Relaxed structures: AgCuTa2O6

A uniaxial stress strained AgCuTa2O6 along [0001]. Positive strain is tensile. The atoms and the rest of the lattice relaxed, so that the only stress is the imposed one.

AgCuTa2O6 (R32), -1% uniaxial strain along [0001], relaxed in PBEsol (GPAW):
{"group": "R32", "cell": {"a": 5.333, "c": 13.916}, "sites": [["Ag", "3b", 0, 0, 0.5], ["Cu", "3a", 0, 0, 0], ["O", "9d", 0, 0.3843, 0], ["O", "9e", 0, 0.5759, 0.5], ["Ta", "6c", 0, 0, 0.2513]]}

AgCuTa2O6 (R32), -0.5% uniaxial strain along [0001], relaxed in PBEsol (GPAW):
{"group": "R32", "cell": {"a": 5.324, "c": 13.987}, "sites": [["Ag", "3b", 0, 0, 0.5], ["Cu", "3a", 0, 0, 0], ["O", "9d", 0, 0.3844, 0], ["O", "9e", 0, 0.5755, 0.5], ["Ta", "6c", 0, 0, 0.2512]]}

AgCuTa2O6 (R32), +0.5% uniaxial strain along [0001], relaxed in PBEsol (GPAW):
{"group": "R32", "cell": {"a": 5.305, "c": 14.127}, "sites": [["Ag", "3b", 0, 0, 0.5], ["Cu", "3a", 0, 0, 0], ["O", "9d", 0, 0.3844, 0], ["O", "9e", 0, 0.5748, 0.5], ["Ta", "6c", 0, 0, 0.2512]]}

AgCuTa2O6 (R32), +1% uniaxial strain along [0001], relaxed in PBEsol (GPAW):
{"group": "R32", "cell": {"a": 5.297, "c": 14.198}, "sites": [["Ag", "3b", 0, 0, 0.5], ["Cu", "3a", 0, 0, 0], ["O", "9d", 0, 0.3845, 0], ["O", "9e", 0, 0.5745, 0.5], ["Ta", "6c", 0, 0, 0.2512]]}

AgCuTa2O6 (R32), +1% uniaxial strain along [0001], other dimensions held, relaxed in PBEsol (GPAW):
{"group": "R32", "cell": {"a": 5.314, "c": 14.198}, "sites": [["Ag", "3b", 0, 0, 0.5], ["Cu", "3a", 0, 0, 0], ["O", "9d", 0, 0.3853, 0], ["O", "9e", 0, 0.574, 0.5], ["Ta", "6c", 0, 0, 0.2511]]}
